Relaxed structures: Ti2Ni3Cu3

One point defect at a time was put into Ti2Ni3Cu3: Ni-on-Ti antisite; Ni-on-Cu antisite; B interstitial. The perfect cell has 32 atoms. Its lattice was held, and the atoms relaxed.

A neutral Ni-on-Ti antisite in Ti2Ni3Cu3 (R32), 32-atom cell, relaxed in r2SCAN:
{"group": "R3", "cell": {"a": 13.549, "c": 7.358}, "sites": [["Cu", "9b", 0.0286, 0.1923, 0.8344], ["Cu", "9b", 0.0353, 0.7008, 0.8322], ["Cu", "9b", 0.1148, 0, 0.5034], ["Cu", "9b", 0.1662, 0.4623, 0.837], ["Ni", "3a", 0, 0, 0.7916], ["Ni", "9b", 0.0178, 0.3355, 0.3348], ["Ni", "9b", 0.0195, 0.8353, 0.3284], ["Ni", "9b", 0.1537, 0.1522, 0.9959], ["Ni", "9b", 0.1667, 0.6868, 0.3342], ["Ti", "3a", 0, 0, 0.1969], ["Ti", "9b", 0.0058, 0.5022, 0.2277], ["Ti", "9b", 0.1668, 0.3363, 0.1091]]}

A neutral Ni-on-Ti antisite in Ti2Ni3Cu3 (R32), 32-atom cell, relaxed in PBEsol:
{"group": "R3", "cell": {"a": 13.511, "c": 7.311}, "sites": [["Cu", "9b", 0, 0.1152, 0.5033], ["Cu", "9b", 0.0283, 0.1922, 0.8342], ["Cu", "9b", 0.0345, 0.7001, 0.8321], ["Cu", "9b", 0.1663, 0.4631, 0.8371], ["Ni", "3a", 0, 0, 0.7925], ["Ni", "9b", 0.0176, 0.3354, 0.3348], ["Ni", "9b", 0.0193, 0.8352, 0.3285], ["Ni", "9b", 0.154, 0.1526, 0.9962], ["Ni", "9b", 0.1666, 0.6867, 0.3342], ["Ti", "3a", 0, 0, 0.1968], ["Ti", "9b", 0.0058, 0.5021, 0.228], ["Ti", "9b", 0.1667, 0.3364, 0.1086]]}

A neutral Ni-on-Cu antisite in Ti2Ni3Cu3 (R32), 32-atom cell, relaxed in r2SCAN:
32
Lattice="0 0 7.3583 -6.7746 3.9113 -2.4528 0 -7.8226 -2.4528" pbc="T T T"
Ni -1.002 -6.085 -2.452
Ni -4.395 -3.688 -2.453
Ni -4.404 -0.212 -2.448
Ti -3.386 -5.866 -1.66
Cu -1.76 -3.911 -1.226
Cu -5.895 -2.382 -1.222
Cu -2.512 0.435 -1.228
Cu -5.13 1.961 -1.225
Ti -3.386 -1.956 -0.792
Ni -1.376 -5.866 -0.003
Ni -4.395 -4.134 0
Ni -1.002 -1.737 -0.001
Ni -4.774 0 0
Ti -0.002 -3.904 0.78
Cu -2.522 -3.476 1.229
Cu -5.13 -1.961 1.225
Cu -2.512 -0.435 1.228
Cu -5.895 2.382 1.222
Ti -0.024 -0.006 1.703
Ni -1.006 -5.634 2.447
Ni -4.404 0.212 2.448
Ni -4.778 -3.911 2.453
Ni -1.006 -2.189 2.459
Ti -3.358 -1.915 3.257
Cu -2.522 -4.347 3.676
Cu -5.883 -1.545 3.678
Ni -1.743 0 3.679
Cu -5.883 1.545 3.68
Ti -0.002 -3.919 4.125
Ti -3.358 1.915 4.101
Ni -1.376 -1.957 4.909
Ti -0.024 0.006 5.655

A neutral Ni-on-Cu antisite in Ti2Ni3Cu3 (R32), 32-atom cell, relaxed in PBEsol:
32
Lattice="0 0 7.311 -6.7554 3.9002 -2.437 0 -7.8004 -2.437" pbc="T T T"
Ni -1.001 -6.066 -2.436
Ni -4.384 -3.681 -2.437
Ni -4.391 -0.209 -2.434
Cu -1.766 -3.9 -1.218
Cu -5.873 -2.367 -1.214
Cu -5.125 1.955 -1.218
Ti -3.376 -1.95 -0.785
Ni -1.368 -5.85 -0.003
Ni -4.384 -4.119 0
Ni -1.001 -1.735 -0.001
Ni -4.758 0 0
Ti -0.002 -3.893 0.773
Ti -3.376 1.95 0.785
Cu -2.51 -3.473 1.221
Cu -5.125 -1.955 1.218
Cu -2.5 -0.427 1.221
Cu -5.873 2.367 1.214
Ti -0.022 -0.006 1.693
Ni -1.005 -5.622 2.431
Ni -4.761 -3.9 2.437
Ni -1.005 -2.178 2.443
Ni -4.391 0.209 2.434
Ti -3.35 -1.912 3.233
Cu -2.51 -4.327 3.653
Cu -5.862 -1.547 3.654
Ni -1.752 0 3.656
Cu -5.862 1.547 3.657
Ti -0.002 -3.907 4.101
Ti -3.35 1.912 4.078
Ni -1.368 -1.951 4.877
Ti -0.022 0.006 5.618
Cu -2.5 0.427 6.09

A neutral B interstitial in Ti2Ni3Cu3 (R32), 32-atom cell, relaxed in r2SCAN:
33
Lattice="0 0 7.3583 -6.7746 3.9113 -2.4528 0 -7.8226 -2.4528" pbc="T T T"
Ti -6.736 -3.822 -3.254
Ni -0.967 -6.083 -2.381
Ni -4.418 -3.641 -2.427
Ti -6.749 0.094 -1.736
Cu -1.834 -3.859 -1.226
Cu -5.897 -2.328 -1.207
Cu -5.066 2.019 -1.214
Ti -3.412 -1.825 -0.94
Ni -0.967 -1.634 -0.072
Ni -1.313 -5.788 0.026
Ni -4.418 -4.076 -0.026
Ni -4.768 0.053 0
Ti -6.736 -3.895 0.801
Ti -3.412 1.93 0.94
Cu -2.667 -3.126 1.064
Cu -5.066 -1.914 1.214
Cu -2.511 -0.445 1.207
Cu -5.897 2.434 1.207
Ti -3.316 -5.751 1.619
Ti -6.749 0.011 1.736
Ni -0.97 -2.043 2.403
Ni -0.97 -5.675 2.503
Ni -4.735 -3.859 2.453
B -1.497 -3.859 2.453
Ni -4.361 0.208 2.478
Ti -3.316 -1.966 3.287
Cu -5.807 -1.516 3.695
Cu -1.735 0.053 3.679
Cu -5.807 1.622 3.663
Cu -2.667 -4.591 3.841
Ni -1.313 -1.929 4.879
Ni -4.361 -0.103 4.88
Cu -2.511 0.55 6.151

A neutral B interstitial in Ti2Ni3Cu3 (R32), 32-atom cell, relaxed in PBEsol:
33
Lattice="0 0 7.311 -6.7554 3.9002 -2.437 0 -7.8004 -2.437" pbc="T T T"
Ti -6.718 -3.812 -3.223
Ni -0.963 -6.068 -2.363
Ni -4.412 -3.636 -2.41
Ti -6.732 0.098 -1.718
Cu -1.827 -3.848 -1.219
Cu -5.869 -2.301 -1.199
Cu -5.053 2.014 -1.207
Ti -3.396 -1.819 -0.94
Ni -0.963 -1.627 -0.074
Ni -1.303 -5.77 0.031
Ni -4.412 -4.059 -0.027
Ni -4.753 0.053 0
Ti -6.718 -3.883 0.786
Ti -3.396 1.924 0.94
Cu -2.661 -3.114 1.055
Cu -5.053 -1.909 1.207
Cu -2.504 -0.443 1.198
Cu -5.869 2.406 1.199
Ti -3.306 -5.727 1.605
Ti -6.732 0.007 1.718
Ni -4.723 -3.848 2.437
B -1.496 -3.848 2.437
Ni -0.966 -2.028 2.385
Ni -0.966 -5.667 2.489
Ni -4.351 0.203 2.461
Ti -3.306 -1.969 3.269
Cu -5.789 1.62 3.64
Cu -5.789 -1.515 3.671
Cu -1.755 0.053 3.655
Cu -2.661 -4.581 3.819
Ni -1.303 -1.925 4.843
Ni -4.351 -0.098 4.85
Cu -2.504 0.548 6.113
